Relaxed structures: HfTiSe4

Films of HfTiSe4 with (010) faces were cut to different thicknesses. Each has the bulk's composition, and bare surfaces. Indices refer to the conventional cell of the ordered crystal (P21/m). The in-plane lattice was held at the bulk's, and all atoms relaxed.

The (010) surface of HfTiSe4 (P21/m), 7.7 Å film, relaxed in r2SCAN (VASP):
24
Lattice="10.6505 0.0212 0 -2.0711 6.4595 0 0 0 18.7833" pbc="T T F"
Se 0.445 6.097 5.65
Se 7.576 0.164 5.931
Se 7.673 3.632 5.952
Se 3.796 2.834 6.357
Ti -0.795 4.411 6.734
Se -0.123 2.071 6.865
Hf 5.539 4.382 7.281
Hf 2.295 1.263 7.715
Ti 8.089 1.597 7.788
Se -1.014 5.377 8.849
Se 4.776 6.068 9.127
Se 6.562 3.054 9.247
Se 2.017 3.427 9.536
Se 3.804 0.413 9.656
Se 9.593 1.104 9.934
Ti 0.491 4.884 10.996
Hf 6.285 5.217 11.069
Hf 3.04 2.099 11.502
Se 8.703 4.409 11.918
Ti 9.374 2.069 12.049
Se 4.783 3.647 12.426
Se 0.907 2.848 12.832
Se 1.003 6.316 12.852
Se 8.135 0.384 13.133

The (010) surface of HfTiSe4 (P21/m), 7.7 Å film, relaxed in PBE (Quantum ESPRESSO):
24
Lattice="10.6323 -0.0079 0 -2.0854 6.5133 0 0 0 18.7833" pbc="T T F"
Se 0.363 6.168 5.605
Se 7.553 0.161 5.908
Se 7.628 3.633 5.909
Se 3.769 2.839 6.299
Ti -0.836 4.468 6.732
Se -0.147 2.12 6.85
Hf 5.506 4.41 7.273
Hf 2.278 1.271 7.712
Ti 8.057 1.608 7.768
Se -1.03 5.404 8.875
Se 4.741 6.128 9.129
Se 6.521 3.053 9.257
Se 2.026 3.453 9.527
Se 3.806 0.377 9.654
Se 9.577 1.102 9.908
Ti 0.49 4.897 11.016
Hf 6.269 5.234 11.071
Hf 3.041 2.096 11.51
Se 8.694 4.385 11.934
Ti 9.383 2.037 12.051
Se 4.778 3.666 12.484
Se 0.919 2.872 12.874
Se 0.994 6.345 12.875
Se 8.184 0.337 13.178
